Relaxed structures: Ca2AgIn

Films of Ca2AgIn were cut with (001), (100) or (110) faces. Each has the bulk's composition, and bare surfaces. Indices refer to the conventional cell of the ordered crystal (Pmma). On the cubic axes of the simpler crystal in which Ag and In aren't told apart, (001) is of the type {110}, (100) is of the type {110} and (110) is of the type {211}. The in-plane lattice was held at the bulk's, and all atoms relaxed.

The (001) surface of Ca2AgIn (Pmma), 10.5 Å film, relaxed in PBEsol:
8
Lattice="5.2345 0 0 0 3.7292 0 0 0 21.1526" pbc="T T F"
Ca 3.926 0 6.496
In 1.309 1.865 6.811
Ag 3.926 1.865 8.947
Ca 1.309 0 9.421
Ca 3.926 0 11.732
Ag 1.309 1.865 12.206
In 3.926 1.865 14.342
Ca 1.309 0 14.656

The (100) surface of Ca2AgIn (Pmma), 10.5 Å film, relaxed in PBEsol:
16
Lattice="3.7292 0 0 0 10.5399 0 0 0 20.8516" pbc="T T F"
Ca 0 3.582 6.249
In 1.865 6.279 6.548
Ca 0 9.092 6.459
Ag 1.865 1.076 6.933
In 1.865 4.015 8.871
Ag 1.865 9.282 8.892
Ca 0 6.68 9.231
Ca 0 1.282 9.259
Ca 0 3.86 11.62
Ca 0 9.258 11.593
Ag 1.865 1.258 11.959
In 1.865 6.525 11.98
Ag 1.865 9.463 13.918
In 1.865 4.261 14.303
Ca 0 1.448 14.393
Ca 0 6.958 14.603

The (110) surface of Ca2AgIn (Pmma), 9.1 Å film, relaxed in PBEsol:
24
Lattice="6.427 0 0 0 10.5399 0 0 0 20.593" pbc="T T F"
Ca 5.441 3.789 6.386
In 2.219 4.251 6.605
Ca 5.444 9.404 6.56
Ag 2.197 8.904 6.837
In 0.4 6.569 7.549
Ca 2.761 1.273 7.811
Ag 5.966 1.376 8.202
Ca 3.584 6.661 8.161
In 4.177 3.753 9.375
Ca 1.026 9.227 9.506
Ag 4.175 9.463 9.539
Ca 0.964 3.957 9.567
Ca 5.528 6.583 11.026
Ag 2.316 1.077 11.054
Ca 5.466 1.313 11.087
In 2.315 6.787 11.218
Ca 2.908 3.879 12.432
Ag 0.526 9.164 12.391
Ca 3.731 9.267 12.782
In 6.092 3.971 13.044
Ag 4.294 1.636 13.756
Ca 1.048 1.136 14.033
In 4.273 6.289 13.988
Ca 1.051 6.751 14.207
